Relaxed structures: Mn3Al5

Biaxial strain was applied to Mn3Al5 in the (001) plane. Positive strain is tensile. The atoms and the rest of the lattice relaxed, so that the only stress is the imposed one.

Mn3Al5 (Cmmm), -1.5% biaxial strain in the (001) plane, spin-polarized, relaxed in PBEsol (GPAW):
{"group": "Cmmm", "cell": {"a": 7.418, "b": 7.46, "c": 3.81}, "sites": [["Al", "2b", 0, 0.5, 0], ["Al", "4e", 0.25, 0.25, 0], ["Al", "4h", 0.2268, 0, 0.5], ["Mn", "2a", 0, 0, 0], ["Mn", "4j", 0, 0.2668, 0.5]]}

Mn3Al5 (Cmmm), -0.75% biaxial strain in the (001) plane, spin-polarized, relaxed in PBEsol (GPAW):
{"group": "Cmmm", "cell": {"a": 7.475, "b": 7.517, "c": 3.788}, "sites": [["Al", "2b", 0, 0.5, 0], ["Al", "4e", 0.25, 0.25, 0], ["Al", "4h", 0.2272, 0, 0.5], ["Mn", "2a", 0, 0, 0], ["Mn", "4j", 0, 0.266, 0.5]]}

Mn3Al5 (Cmmm), +0.75% biaxial strain in the (001) plane, spin-polarized, relaxed in PBEsol (GPAW):
{"group": "Cmmm", "cell": {"a": 7.588, "b": 7.63, "c": 3.742}, "sites": [["Al", "2b", 0, 0.5, 0], ["Al", "4e", 0.25, 0.25, 0], ["Al", "4h", 0.2278, 0, 0.5], ["Mn", "2a", 0, 0, 0], ["Mn", "4j", 0, 0.2645, 0.5]]}

Mn3Al5 (Cmmm), +1.5% biaxial strain in the (001) plane, spin-polarized, relaxed in PBEsol (GPAW):
{"group": "Cmmm", "cell": {"a": 7.644, "b": 7.687, "c": 3.717}, "sites": [["Al", "2b", 0, 0.5, 0], ["Al", "4e", 0.25, 0.25, 0], ["Al", "4h", 0.2281, 0, 0.5], ["Mn", "2a", 0, 0, 0], ["Mn", "4j", 0, 0.2639, 0.5]]}

Mn3Al5 (Cmmm), +1.5% biaxial strain in the (001) plane, other dimensions held, spin-polarized, relaxed in PBEsol (GPAW):
{"group": "Cmmm", "cell": {"a": 7.644, "b": 7.687, "c": 3.765}, "sites": [["Al", "2b", 0, 0.5, 0], ["Al", "4e", 0.25, 0.25, 0], ["Al", "4h", 0.2278, 0, 0.5], ["Mn", "2a", 0, 0, 0], ["Mn", "4j", 0, 0.2639, 0.5]]}
